Crystal record: Co3Al2Si (P-3m1)

Co3Al2Si was derived from CoSi (Pm-3m) by replacing 66.7% of the Si by Ge in an ordered pattern, then replacing Ge by Al.

How was it computed?
Structure relaxed by PBEsol in the program VASP. Relaxed separately: the machine-learned potential PET-OMat-S.

Computing times, on virtual CPUs of a shared Intel Xeon server
Method | k-points | One run
PBEsol (VASP) | 10×10×7 | not given
MS1 (VASP) | 10×10×7 | not given
r2SCAN (GPAW) | 10×10×7 | 3.7 min on 8 CPUs
RPA@PBEsol (VASP) | n/a | not given
PET-OMat-S | n/a | under 1 s on 1 CPU
PBEsol+DMFT (w2dynamics) | 14×14×10 | not given
One run is the wall time to compute the 6-atom cell from scratch, at fixed geometry with those k-points, plus any analysis of its bands, orbitals and charges, which differs between methods. The RPA's time for a cell covers about twenty starts of its program, on the primitive cell and several k-meshes, which count as one run. DMFT's k-points and times are for primitive cells, which can have fewer atoms, and one run covers its bands and all the iterations of its loop.

The anisotropy is the energy with the spins across an axis, as a mean over such directions, less that with them along it. Here that axis is the crystal's main axis of symmetry. It is the spin-orbit part alone, with no dipolar or shape energy, for a perfectly ordered crystal at 0 K, from the magnetic force theorem on a finer k-mesh than the one listed (in the first method, 19×19×13). In tests on 17 metals, PBEsol gave the measured sign for 16, but came within a factor of two for only 10. Bulk Co3Al2Si was computed with parallel spins. At its relaxed geometry under PBEsol, the lower of two antiparallel starts ends about 20 meV per magnetic atom higher, and no other order was tried.

Where are the atoms?
The crystal is trigonal (P-3m1). Its primitive cell in extended XYZ format, in Å:
6
Lattice="-2.7935 2.7935 0 0 -2.7935 2.7935 2.8005 2.8005 2.8005" pbc="T T T"
Al 1.386 1.386 1.386
Al -1.382 1.412 1.412
Si 1.403 1.403 4.196
Co 2.771 2.771 2.771
Co 0.002 0.002 2.796
Co 0.034 2.828 2.828

What is known of its stability?
At 0 K, PET-OMat-S finds no imaginary vibration in a supercell of 48 atoms. The RPA's numerical error is about 5 meV per atom in a crystal with a clear gap and 15 in one without (40 in a magnetic metal), or at times three times that, so it doesn't resolve smaller differences. Its formation energies count from magnetic elements whose own energies can be 0.1 to 0.2 eV per atom off. In RPA@PBEsol (VASP), at the PBEsol geometry and so with some strain energy, this crystal's formation energy from the elements is −0.454 eV/atom.

What does the calculation predict?
Formation energy (eV/atom): PBEsol gives −0.646, PET-OMat-S gives −0.585
Spin moment per atom (μB): PBEsol gives 0.20
Volume per atom (Å³): PBEsol gives 10.93, PET-OMat-S gives 11.25
Magnetocrystalline anisotropy (positive for an easy axis), in meV/atom: PBEsol gives 0.001

It has no band gap in PBEsol, and the states at the Fermi level are mainly Co d. Dynamical mean-field theory (PBEsol+DMFT in w2dynamics; U = 7.3 eV and J = 0.88 eV on Co d) describes the paramagnet at 600 K. Such results depend on U and J. The paramagnet is a Fermi liquid. It has a mass enhancement of 1.6 and no large unscreened d moment.